Computed properties of HfZrBr4Cl4 (P2)

HfZrBr4Cl4 was built from HfZrCl8 (P2; itself made from HfCl4 by substitution) by replacing 50% of the Cl by Br in an ordered pattern.

The geometry is from PBE+D3(BJ) (VASP, 450 eV cutoff) under symmetry constraints. Single-point runs followed with the hybrid PBE0 (VASP). Values from the machine-learned potential MACE-MPA-0+D3(BJ) follow a separate relaxation.

Computing times, on virtual CPUs of a shared server
Method | k-points | One run
PBE+D3(BJ) (VASP) | 4×3×4 | not given
r2SCAN (GPAW) | 4×3×4 | 7.4 min on 2 CPUs
PBE0 (VASP) | 2×2×2 | not given
MACE-MPA-0+D3(BJ) | n/a | under 1 s on 1 CPU
One run is the wall time to compute the 10-atom cell from scratch, at fixed geometry with those k-points, plus any analysis of its bands, orbitals and charges, which differs between methods.

The formation energy's elemental references include the Br2 molecule.

The crystal is monoclinic (P2). Its primitive cell in JSON:
{"lattice_angstrom": [[6.3341, 0.0, 0.1612], [0.0, 7.654, 0.0], [-1.899, 0.0, 6.1494]], "species": ["Cl", "Cl", "Cl", "Cl", "Br", "Br", "Br", "Br", "Zr", "Hf"], "fractional": [[0.2706, 0.6025, 0.2871], [0.7294, 0.6025, 0.7129], [0.7177, 0.1437, 0.7396], [0.2823, 0.1437, 0.2604], [0.7799, 0.8687, 0.2302], [0.2201, 0.8687, 0.7698], [0.7643, 0.3846, 0.253], [0.2357, 0.3846, 0.747], [0.0, 0.6622, 0.5], [0.5, 0.3388, 0.5]]}

At 0 K, MACE-MPA-0+D3(BJ) finds no imaginary vibration in a supercell of 80 atoms.

Method | Band gap (eV) | Formation energy (eV/atom) | Volume per atom (Å³) | Bulk modulus (GPa)
PBE+D3(BJ) | 2.91 | −1.787 | 30.05 | n/a
PBE0 | 4.80 | n/a | n/a | n/a
MACE-MPA-0+D3(BJ) | n/a | −1.887 | 30.11 | 13

In PBE+D3(BJ) the gap is nearly direct; the valence edge is mainly Br p; the conduction edge is mainly Zr d.